Relaxed structures: ZnSnO3

In ZnSnO3, every Zn atom was replaced by Mg, Cu or Cd. Each began in the structure of ZnSnO3, and the atoms and the lattice relaxed within its symmetry.

CuSnO3 (R-3), spin-polarized, unstable to distortion according to a learned potential, relaxed in PBEsol (VASP):
{"group": "R-3", "cell": {"a": 5.3, "c": 13.89}, "sites": [["Cu", "6c", 0, 0, 0.357], ["O", "18f", 0.0008, 0.7, 0.7501], ["Sn", "6c", 0, 0, 0.1465]]}

CdSnO3 (R-3), held on the lattice of ZnSnO3, relaxed in PBEsol (VASP):
{"group": "R-3", "cell": {"a": 5.315, "c": 14.042}, "sites": [["Cd", "6c", 0, 0, 0.3721], ["O", "18f", 0.023, 0.391, 0.4186], ["Sn", "6c", 0, 0, 0.1517]]}
